Relaxed structures: BaSrBiF2

One point defect at a time was put into BaSrBiF2: Ba vacancy; F interstitial. The perfect cell has 25 atoms. Its lattice was held, and the atoms relaxed.

A neutral Ba vacancy in BaSrBiF2 (I4mm), 25-atom cell, relaxed in PBEsol (GPAW):
{"group": "I4", "cell": {"a": 9.239, "c": 14.819}, "sites": [["Ba", "8c", 0.1194, 0.2975, 0.4965], ["Bi", "2a", 0, 0, 0.6552], ["Bi", "8c", 0.0944, 0.3466, 0.1542], ["F", "4b", 0, 0.5, 0.399], ["F", "8c", 0.0875, 0.8008, 0.3885], ["F", "8c", 0.1042, 0.7939, 0.8857], ["Sr", "2a", 0, 0, 0.2957], ["Sr", "8c", 0.0983, 0.2977, 0.8102]]}

A neutral F interstitial in BaSrBiF2 (I4mm), 25-atom cell, relaxed in PBEsol (GPAW):
26
Lattice="-8.2636 4.1318 0 -4.1318 -8.2636 0 2.0659 -6.1977 7.4093" pbc="T T T"
Ba -4.019 -4.095 0.154
Ba -4.085 -0.041 0.16
Bi -10.569 -6.283 2.253
Bi -6.116 -6.195 2.262
Bi -1.67 -6.116 2.252
Bi -1.303 -2.137 2.275
Bi -6.804 -1.994 2.276
F -4.054 -2.059 2.656
Sr -8.215 -8.331 4.293
Sr -4.021 -4.063 4.292
Sr -4 -8.24 4.481
Sr -8.237 -4.154 4.483
Sr 0.078 -4.133 4.669
F -6.146 -8.345 5.649
F -6.09 -4.051 5.649
F -8.276 -6.238 5.722
F -3.959 -6.158 5.724
F -4.052 -2.066 5.681
F -10.192 -8.194 5.839
F -2.045 -4.204 5.842
F -4.003 -10.284 5.931
F -1.986 -8.264 5.924
F 0.03 -6.244 5.934
Ba -6.118 -6.198 7.109
Ba -6.171 -10.386 7.359
Ba -10.197 -10.273 7.359
